Crystal record: IrRh3Al4 (Im-3m)

IrRh3Al4 was modelled from IrAl (Pm-3m) by replacing 75% of the Ir by Rh in an ordered pattern.

Method
PBEsol: plane-wave DFT (Quantum ESPRESSO), gave the structure
PET-OMAD-S: machine-learned potential, relaxed for itself

Computing times, on virtual CPUs of a shared server
Method | k-points | One run
PBEsol (Quantum ESPRESSO) | 8×8×8 | 4 min on 1 CPU
PET-OMAD-S | n/a | under 1 s on 1 CPU
One run is the wall time to compute the 8-atom cell from scratch, at fixed geometry with those k-points, plus any analysis of its bands, orbitals and charges, which differs between methods.

The thermal expansion is from quasi-harmonic theory to first order, for the perfect crystal. Against 85 measured crystals, PBEsol's mean coefficient was typically 8% off in insulators and 12% in metals, mostly too low, and one time in ten a quarter off or more. The phonons were computed in supercells, with k-meshes of their own and a smearing of 0.3 eV. The learned potential's expansion is only a rough guide: typically 10% off PBEsol's, and at times a third or more. A metal's electrons add a small part, which the learned potential leaves out. The heat capacity is that of harmonic phonons and any free electrons at the static lattice, with the work of expansion. Against 97 measured crystals, PBEsol's heat capacity was typically 1.5% off, and one time in ten 5% or more.

Properties
Property | Method and value
Formation energy (eV/atom) | PBEsol gives −1.050, PET-OMAD-S gives −1.057
Volume per atom (Å³) | PBEsol gives 13.20, PET-OMAD-S gives 13.17
Mean linear thermal expansion coefficient at 300 K (10⁻⁶/K) | PBEsol gives 8.38, PET-OMAD-S gives 9.12
Heat capacity at constant pressure at 300 K (J/(K·mol of atoms)) | PBEsol gives 22.7, PET-OMAD-S gives 22.7

It has no band gap in PBEsol.

Stability
At 0 K, PBEsol finds no imaginary vibration at the zone centre.

Structure
{"space_group": "Im-3m (No. 229)", "abc_angstrom": [5.955, 5.955, 5.955], "angles": [90, 90, 90], "sites": [["Al", "8c", 0.25, 0.25, 0.25], ["Ir", "2a", 0, 0, 0], ["Rh", "6b", 0, 0, 0.5]]}